Relaxed structures: Al4NPAs2

Hydrostatic pressure was applied to Al4NPAs2. The atoms and the lattice relaxed at each pressure.

Al4NPAs2 (R3m), unstable to distortion according to a learned potential, relaxed in r2SCAN (VASP):
{"group": "R3m", "cell": {"a": 3.761, "c": 37.032}, "sites": [["Al", "3a", 0, 0, 0.2576], ["Al", "3a", 0, 0, 0.505], ["Al", "3a", 0, 0, 0.7469], ["Al", "3a", 0, 0, 0.9882], ["As", "3a", 0, 0, 0.4392], ["As", "3a", 0, 0, 0.6813], ["N", "3a", 0, 0, 0.9374], ["P", "3a", 0, 0, 0.1943]]}

Al4NPAs2 (R3m), unstable to distortion according to a learned potential, relaxed in PBEsol (VASP):
{"group": "R3m", "cell": {"a": 3.758, "c": 37.138}, "sites": [["Al", "3a", 0, 0, 0.2579], ["Al", "3a", 0, 0, 0.5052], ["Al", "3a", 0, 0, 0.7468], ["Al", "3a", 0, 0, 0.9878], ["As", "3a", 0, 0, 0.4395], ["As", "3a", 0, 0, 0.6812], ["N", "3a", 0, 0, 0.937], ["P", "3a", 0, 0, 0.1946]]}

Al4NPAs2 (R3m), at 3 GPa, relaxed in r2SCAN (VASP):
{"group": "R3m", "cell": {"a": 3.719, "c": 36.735}, "sites": [["Al", "3a", 0, 0, 0.2577], ["Al", "3a", 0, 0, 0.505], ["Al", "3a", 0, 0, 0.7468], ["Al", "3a", 0, 0, 0.9881], ["As", "3a", 0, 0, 0.4394], ["As", "3a", 0, 0, 0.6814], ["N", "3a", 0, 0, 0.9371], ["P", "3a", 0, 0, 0.1945]]}

Al4NPAs2 (R3m), at 3 GPa, relaxed in PBEsol (VASP):
{"group": "R3m", "cell": {"a": 3.713, "c": 36.835}, "sites": [["Al", "3a", 0, 0, 0.258], ["Al", "3a", 0, 0, 0.5052], ["Al", "3a", 0, 0, 0.7467], ["Al", "3a", 0, 0, 0.9876], ["As", "3a", 0, 0, 0.4397], ["As", "3a", 0, 0, 0.6814], ["N", "3a", 0, 0, 0.9367], ["P", "3a", 0, 0, 0.1947]]}

Al4NPAs2 (R3m), at 6 GPa, relaxed in r2SCAN (VASP):
{"group": "R3m", "cell": {"a": 3.681, "c": 36.48}, "sites": [["Al", "3a", 0, 0, 0.2578], ["Al", "3a", 0, 0, 0.505], ["Al", "3a", 0, 0, 0.7468], ["Al", "3a", 0, 0, 0.9879], ["As", "3a", 0, 0, 0.4396], ["As", "3a", 0, 0, 0.6815], ["N", "3a", 0, 0, 0.9369], ["P", "3a", 0, 0, 0.1946]]}

Al4NPAs2 (R3m), at 6 GPa, relaxed in PBEsol (VASP):
{"group": "R3m", "cell": {"a": 3.673, "c": 36.576}, "sites": [["Al", "3a", 0, 0, 0.0125], ["Al", "3a", 0, 0, 0.2534], ["Al", "3a", 0, 0, 0.4948], ["Al", "3a", 0, 0, 0.742], ["As", "3a", 0, 0, 0.3185], ["As", "3a", 0, 0, 0.5601], ["N", "3a", 0, 0, 0.0636], ["P", "3a", 0, 0, 0.8051]]}

Al4NPAs2 (R3m), at 9 GPa, relaxed in r2SCAN (VASP):
{"group": "R3m", "cell": {"a": 3.647, "c": 36.254}, "sites": [["Al", "3a", 0, 0, 0.2579], ["Al", "3a", 0, 0, 0.505], ["Al", "3a", 0, 0, 0.7467], ["Al", "3a", 0, 0, 0.9878], ["As", "3a", 0, 0, 0.4397], ["As", "3a", 0, 0, 0.6816], ["N", "3a", 0, 0, 0.9367], ["P", "3a", 0, 0, 0.1947]]}

Al4NPAs2 (R3m), at 9 GPa, relaxed in PBEsol (VASP):
{"group": "R3m", "cell": {"a": 3.637, "c": 36.353}, "sites": [["Al", "3a", 0, 0, 0.2581], ["Al", "3a", 0, 0, 0.5051], ["Al", "3a", 0, 0, 0.7465], ["Al", "3a", 0, 0, 0.9873], ["As", "3a", 0, 0, 0.44], ["As", "3a", 0, 0, 0.6816], ["N", "3a", 0, 0, 0.9362], ["P", "3a", 0, 0, 0.1951]]}
